Computed properties of NbMoV2Se8 (Pmmm)

NbMoV2Se8 was built from NbWV2O8 (Pmmm; itself made from VO2 by substitution) by replacing W by Mo, then replacing O by Se.

Method
We optimised the atoms and lattice with plane-wave PBE in VASP, keeping the symmetry. We then ran r2SCAN (VASP) and PBEsol (GPAW) on the result.

Computing times, on virtual CPUs of a shared server
Method | k-points | One run
PBE (VASP) | 10×4×4 | not given
PBEsol (GPAW) | 10×4×4 | 13 min on 8 CPUs
r2SCAN (VASP) | 10×4×4 | not given
One run is the wall time to compute the 12-atom cell from scratch, at fixed geometry with those k-points, plus any analysis of its bands, orbitals and charges, which differs between methods.

A machine-learned potential finds that this structure, once disturbed, distorts and gains at least 58 meV per atom. The density of states is a broadened average over interpolated bands, and can be 20% or more from the value at the Fermi level itself. Bulk NbMoV2Se8 was computed with parallel spins. At its relaxed geometry under PBE, one antiparallel start ends within 15 meV per magnetic atom, so the true order is left open.

Structure
Orthorhombic, Pmmm (No. 47), with a = 3.408 Å, b = 8.745 Å, c = 8.803 Å
Se 2q (0, 0, 0.297), 2p (1/2, 0.285, 1/2), 2r (0, 1/2, 0.207), 2o (1/2, 0.204, 0)
V 1a (0, 0, 0), 1d (1/2, 0, 1/2)
Nb 1g (0, 1/2, 1/2)
Mo 1f (1/2, 1/2, 0)

Properties
Method | Formation energy (eV/atom) | Spin moment per atom (μB) | Volume per atom (Å³) | Density of states within 0.4 eV of E_F (states/eV per atom)
PBE | −0.478 | 0.16 | 21.86 | 0.79
r2SCAN | n/a | 0.32 | n/a | 0.65
PBEsol | n/a | 0.10 | n/a | 0.81

It has no band gap in PBE, and the states at the Fermi level are mainly V d, Se p and Mo d. With 13×6×6 k-points in place of 10×4×4, PBE gives a spin moment per atom of 0.19 μB.